Crystal record: Pr5NiPb3 (P63/mcm)

The starting structure is Materials Project mp-641069.

VASP relaxed the atoms and the lattice in PBE, with PBE PAW potentials (Ni_pv, Pr_3, Pb_d), a 520 eV cutoff, Gaussian smearing of 0.1 eV and 3×3×4 k-points along the computed cell's own vectors. The spins are collinear and spin–orbit coupling is left out, so no moment has an orbital part. An atom's moment is the part within a sphere round it, so the atoms' moments needn't add up to the cell's.

Computing times, on virtual CPUs of a shared Intel Xeon server
Method | k-points | Work | Runs | Total CPU time
PBE (VASP) | 3×3×4 | 1 cell of 18 atoms, relaxed | 4 | 2.8 h
A total includes any relaxation, mostly from another method's geometry, and further runs for band edges, spin states, other properties or references, whose cells and meshes can differ.

The 4f electrons of Pr are frozen in the core, as in Pr³⁺, so no computed moment includes theirs. By Hund's rules the free ion has 3.2 μB, from spin and orbit together, and a crystal's field can lower that. The PBE formation energy is against the pure elements, each relaxed by the same method, and has no fitted corrections. In a test on known compounds, such values lay typically 0.05 eV per atom from measured enthalpies, and over 0.18 in one case of ten. It doesn't show whether the crystal is stable against other compounds.

The crystal is hexagonal, P63/mcm (No. 193), with a = 9.569 Å, c = 6.996 Å. These and the sites are of the conventional cell, and the computed one has 18 atoms.

Element | Site | Position | Spin moment in PBE, without the 4f electrons of Pr (μB)
Ni | 2b | 0, 0, 0 | 0.00
Pr | 6g | 0, 0.2411, 1/4 | 0.00
Pr | 4d | 1/3, 2/3, 0 | 0.00
Pb | 6g | 0, 0.6013, 1/4 | 0.00

Net spin moment of the 18-atom cell, without the 4f electrons of Pr: PBE gives 0.00 μB
Formation energy: PBE gives −0.505 eV/atom
Volume: PBE gives 30.82 Å³ per atom

In PBE the state given has no atom with a moment of 0.1 μB or more, and no gap or one of under 0.1 eV. Its spins started with sizes of 1.5 μB on Ni. The crystal was first relaxed from a start with parallel spins, and one other pattern of signs was then tried at that geometry. That ended with much the same moments as the first. An order that wasn't tried may lie lower. The relaxation kept the symmetry of the atoms and their starting spins. Any distortions of under 0.02 Å were then averaged out.